Cd2Zn (C2/m)

Cd2Zn was derived from Au2Cu (C2/m) by replacing Cu by Zn, then replacing Au by Cd.

Method
We optimised the atoms and lattice with plane-wave PBEsol in our DFT code, keeping the symmetry. We then ran mTASK (VASP) on the result. For comparison we relaxed it with the hybrid HSE06 (our DFT code).

Computing times, on virtual CPUs of a shared AMD EPYC server
Method | k-points | One run
PBEsol (our DFT code) | 13×13×7 | 31 s on 1 CPU
mTASK (VASP) | 13×13×7 | not given
r2SCAN (our DFT code) | 13×13×7 | 29 s on 1 CPU
HSE06 (our DFT code) | 11×11×6 | 35 s on 4 CPUs
One run is the wall time to compute the 3-atom cell from scratch, at fixed geometry with those k-points, plus any analysis of its bands, orbitals and charges, which differs between methods.

The cell's proportions changed by 25% as it relaxed. HSE06 tends to make a metal's bands too wide and its moments too large, so a GGA is often nearer to measurement. mTASK is a more strongly nonlocal form of the meta-GGA TASK, made for the gaps of low-dimensional materials. The density of states is a broadened average over interpolated bands, and can be 20% or more from the value at the Fermi level itself.

Structure
The crystal is monoclinic (C2/m). Its primitive cell in extended XYZ format, in Å:
3
Lattice="-1.0896 0.0889 2.7831 -0.2411 2.9804 0.019 -5.6919 -1.1149 -2.9136" pbc="T T T"
Zn -0.545 0.044 1.392
Cd -2.104 1.587 -0.498
Cd -4.918 0.367 0.387

Properties
Property | Method and value
Formation energy (eV/atom) | PBEsol gives 0.069, HSE06 gives 0.045
Volume per atom (Å³) | PBEsol gives 19.11, HSE06 gives 20.26
Bulk modulus (GPa) | PBEsol gives 56, HSE06 gives 50
Density of states at E_F (states/eV per atom) | PBEsol gives 0.30, HSE06 gives 0.27, mTASK gives 0.26
Shear modulus (GPa) | PBEsol gives 11, HSE06 gives 9
Debye temperature from elasticity (K) | PBEsol gives 146, HSE06 gives 133

It has no band gap in PBEsol. It has none in HSE06 either. Local-orbital optB88-vdW in the program CP2K has no result, as it relaxes the crystal to another structure. The machine-learned potential MACE-MPA-0 has no result, as it relaxes the parent to another structure.

Stability
At 0 K, PBEsol finds no imaginary vibration at the zone centre, though r2SCAN in our DFT code finds almost no stiffness against one strain. In PBEsol it is unstable against its elements.